Relaxed structures from a DFT study of Ta on Zn's site in ZnSe (F-43m)

They can include metastable forms and reference structures, such as a clean host or a free molecule. Learned potentials proposed many of the starting structures, and made any amorphous part.

A periodic cell (Se27TaZn26, charge -2, net moment 1 μB), relaxed in DD-RSH-CAM:
54
Lattice="-8.4998 0 8.4998 0 8.4998 8.4998 -8.4998 8.4998 0" pbc="T T T"
Zn -3.002 2.987 0.105
Se -4.278 4.27 4.216
Se -7.124 7.113 4.181
Se -9.941 9.932 4.242
Zn -5.725 5.703 5.602
Zn -8.508 8.499 5.649
Zn -2.865 2.861 5.66
Zn -7.841 2.081 6.303
Zn -2.101 7.74 6.361
Se -7.051 4.294 7.075
Se -4.332 6.991 7.112
Se -9.956 7.088 7.058
Se -12.794 9.931 7.059
Se -7.097 9.936 7.057
Se -9.936 12.784 7.058
Zn -8.525 5.666 8.452
Zn -11.365 8.528 8.486
Zn -5.678 8.509 8.46
Zn -8.528 11.352 8.482
Zn -5.705 2.864 8.555
Zn -11.369 14.163 8.577
Se -15.7 9.876 9.815
Se -9.87 15.641 9.828
Se -9.939 4.29 9.93
Se -12.823 7.128 9.885
Se -7.089 7.065 9.877
Se -9.942 9.933 9.907
Se -4.288 9.905 9.932
Se -7.131 12.795 9.889
Se -12.712 12.679 9.983
Zn -8.498 2.817 11.293
Zn -11.401 5.721 11.288
Zn -5.66 5.652 11.294
Zn -8.504 8.507 11.285
Zn -14.201 8.646 11.319
Zn -5.701 11.382 11.279
Zn -8.632 14.162 11.345
Zn -11.299 16.972 11.292
Zn -11.322 11.312 11.513
Se -9.859 6.998 12.641
Se -6.98 9.844 12.638
Se -15.541 12.692 12.715
Se -12.692 15.523 12.715
Se -12.684 9.767 12.803
Se -9.771 12.646 12.831
Zn -14.068 11.257 14.088
Zn -16.915 14.149 14.122
Zn -11.264 14.053 14.098
Zn -14.137 16.907 14.129
Se -10.464 10.367 15.235
Se -12.872 12.852 15.566
Se -15.709 15.704 15.565
Ta -9.032 8.993 16.511
Zn -14.306 14.292 16.942

A periodic cell (Se27TaZn26, charge -3), relaxed in DD-RSH-CAM:
54
Lattice="-8.4998 0 8.4998 0 8.4998 8.4998 -8.4998 8.4998 0" pbc="T T T"
Zn -2.184 2.151 0.665
Se -7.153 7.147 4.14
Se -4.31 4.294 4.195
Se -9.966 9.951 4.202
Zn -2.883 2.873 5.626
Zn -5.755 5.746 5.564
Zn -8.535 8.529 5.623
Zn -7.797 2.135 6.326
Zn -2.165 7.757 6.332
Se -9.968 7.104 7.035
Se -12.805 9.95 7.04
Se -7.111 9.949 7.038
Se -9.963 12.787 7.044
Se -7.049 4.351 7.074
Se -4.375 7.008 7.104
Zn -5.711 2.88 8.545
Zn -8.55 5.692 8.454
Zn -11.379 8.529 8.468
Zn -5.712 8.526 8.465
Zn -8.538 11.359 8.466
Zn -2.879 5.686 8.559
Se -12.861 7.144 9.849
Se -15.717 9.927 9.794
Se -7.155 12.835 9.847
Se -9.925 15.68 9.812
Se -7.112 7.081 9.889
Se -9.965 9.949 9.893
Se -9.928 4.349 9.954
Se -4.369 9.885 9.976
Se -12.733 12.711 9.976
Zn -11.439 5.742 11.248
Zn -8.463 2.881 11.3
Zn -5.683 5.669 11.318
Zn -2.878 8.438 11.313
Zn -8.54 8.523 11.291
Zn -14.23 8.691 11.271
Zn -5.75 11.42 11.25
Zn -8.672 14.205 11.288
Zn -11.338 11.336 11.507
Se -9.894 7 12.626
Se -7.018 9.877 12.628
Se -12.726 9.798 12.774
Se -15.521 12.71 12.772
Se -9.791 12.7 12.793
Se -12.722 15.499 12.777
Zn -16.943 14.179 14.127
Zn -14.186 16.93 14.125
Zn -13.992 11.332 14.166
Zn -11.329 13.984 14.168
Se -10.407 10.356 15.058
Se -15.685 15.671 15.58
Se -12.696 12.691 15.711
Ta -9.067 9.03 16.428
Zn -14.205 14.195 16.83

A periodic cell (Se27TaZn26, charge -1, net moment 4 μB), relaxed in DD-RSH-CAM:
54
Lattice="-8.4998 0 8.4998 0 8.4998 8.4998 -8.4998 8.4998 0" pbc="T T T"
Zn -2.92 2.991 0.085
Se -4.259 4.247 4.241
Se -7.085 7.101 4.212
Se -9.926 9.906 4.226
Zn -8.41 2.995 5.577
Zn -5.66 5.716 5.633
Zn -8.504 8.499 5.646
Zn -8.462 14.093 5.636
Zn -2.848 2.816 5.654
Zn -2.396 8.194 6.102
Se -7.042 4.306 7.091
Se -4.276 7.029 7.141
Se -9.934 7.085 7.067
Se -12.776 9.906 7.076
Se -7.085 9.907 7.071
Se -9.932 12.722 7.069
Zn -5.73 2.792 8.522
Zn -8.51 5.692 8.491
Zn -11.355 8.499 8.497
Zn -5.671 8.51 8.496
Zn -8.512 11.323 8.488
Zn -11.364 14.093 8.54
Zn -5.698 14.175 8.51
Se -15.694 9.833 9.809
Se -12.789 7.102 9.916
Se -7.078 7.084 9.922
Se -9.93 9.908 9.915
Se -4.231 9.903 9.918
Se -12.776 12.659 9.948
Se -7.08 12.712 9.92
Se -9.924 15.514 9.896
Se -9.91 4.304 9.958
Zn -8.48 2.792 11.272
Zn -11.369 5.715 11.339
Zn -8.504 8.511 11.328
Zn -14.181 8.618 11.321
Zn -5.662 11.301 11.336
Zn -14.175 14.13 11.325
Zn -8.489 14.172 11.304
Zn -11.307 16.95 11.31
Zn -11.398 11.235 11.414
Se -9.859 7.028 12.722
Se -15.552 12.659 12.726
Se -9.945 12.781 12.68
Se -12.769 15.578 12.734
Se -12.651 9.736 12.85
Se -7.082 9.904 12.766
Zn -14.086 11.235 14.103
Zn -11.348 14.154 14.153
Zn -14.194 16.951 14.195
Se -10.118 10.382 15.374
Se -12.82 12.781 15.557
Se -15.61 15.518 15.579
Ta -8.861 8.573 16.645
